Relaxed structures: BaSrZr2O6

Biaxial strain was applied to BaSrZr2O6 in the (100) plane. Positive strain is tensile. The atoms and the rest of the lattice relaxed, so that the only stress is the imposed one.

BaSrZr2O6 (Amm2), +0.8% biaxial strain in the (100) plane, relaxed in PBE (VASP):
{"group": "Amm2", "cell": {"a": 8.37, "b": 5.993, "c": 6.005}, "sites": [["Ba", "2b", 0.5, 0, 0.0006], ["O", "2a", 0, 0, 0.4762], ["O", "2b", 0.5, 0, 0.4884], ["O", "8f", 0.2438, 0.2471, 0.2378], ["Sr", "2a", 0, 0, 0.0267], ["Zr", "4c", 0.2468, 0, 0.4995]]}

BaSrZr2O6 (Amm2), +1.6% biaxial strain in the (100) plane, relaxed in PBE (VASP):
{"group": "Amm2", "cell": {"a": 8.334, "b": 6.041, "c": 6.053}, "sites": [["Ba", "2b", 0.5, 0, 0.0038], ["O", "2a", 0, 0, 0.4715], ["O", "2b", 0.5, 0, 0.4851], ["O", "8f", 0.2441, 0.2472, 0.2362], ["Sr", "2a", 0, 0, 0.0333], ["Zr", "4c", 0.2469, 0, 0.5019]]}

BaSrZr2O6 (Amm2), +2.4% biaxial strain in the (100) plane, relaxed in PBE (VASP):
{"group": "Amm2", "cell": {"a": 8.296, "b": 6.088, "c": 6.1}, "sites": [["Ba", "2b", 0.5, 0, 0.0078], ["O", "2a", 0, 0, 0.4675], ["O", "2b", 0.5, 0, 0.4812], ["O", "8f", 0.2443, 0.2477, 0.2344], ["Sr", "2a", 0, 0, 0.0386], ["Zr", "4c", 0.247, 0, 0.5048]]}

BaSrZr2O6 (Amm2), +2.4% biaxial strain in the (100) plane, other dimensions held, relaxed in PBE (VASP):
{"group": "Amm2", "cell": {"a": 8.406, "b": 6.088, "c": 6.1}, "sites": [["Ba", "2b", 0.5, 0, 0.0076], ["O", "2a", 0, 0, 0.4705], ["O", "2b", 0.5, 0, 0.484], ["O", "8f", 0.2445, 0.2467, 0.2329], ["Sr", "2a", 0, 0, 0.0408], ["Zr", "4c", 0.247, 0, 0.5037]]}
